Relaxed structures: TiCo3

The amount of Ge in TiCo3 was varied, by putting it in place of one Ti atom in cells of 32 and 16 atoms. In each cell the atoms and the lattice relaxed.

Ge substituting for Ti in TiCo3 (Pm-3m), 12.5% Ge, spin-polarized, relaxed in r2SCAN (doubtful):
{"group": "Pm-3m", "cell": {"a": 7.165}, "sites": [["Co", "12i", 0, 0.2479, 0.2479], ["Co", "12j", 0.2496, 0.2496, 0.5], ["Ge", "1a", 0, 0, 0], ["Ti", "1b", 0.5, 0.5, 0.5], ["Ti", "3c", 0, 0.5, 0.5], ["Ti", "3d", 0, 0, 0.5]]}

Ge substituting for Ti in TiCo3 (Pm-3m), 12.5% Ge, spin-polarized, relaxed in PBEsol:
{"group": "Pm-3m", "cell": {"a": 7.048}, "sites": [["Co", "12i", 0, 0.2481, 0.2481], ["Co", "12j", 0.2496, 0.2496, 0.5], ["Ge", "1a", 0, 0, 0], ["Ti", "1b", 0.5, 0.5, 0.5], ["Ti", "3c", 0, 0.5, 0.5], ["Ti", "3d", 0, 0, 0.5]]}

Ge substituting for Ti in TiCo3 (Pm-3m), 25% Ge, spin-polarized, relaxed in r2SCAN (doubtful):
{"group": "Im-3m", "cell": {"a": 7.195}, "sites": [["Co", "24h", 0, 0.2484, 0.2484], ["Ge", "2a", 0, 0, 0], ["Ti", "6b", 0, 0, 0.5]]}

Ge substituting for Ti in TiCo3 (Pm-3m), 25% Ge, spin-polarized, relaxed in PBEsol:
{"group": "Im-3m", "cell": {"a": 7.038}, "sites": [["Co", "24h", 0, 0.2485, 0.2485], ["Ge", "2a", 0, 0, 0], ["Ti", "6b", 0, 0, 0.5]]}
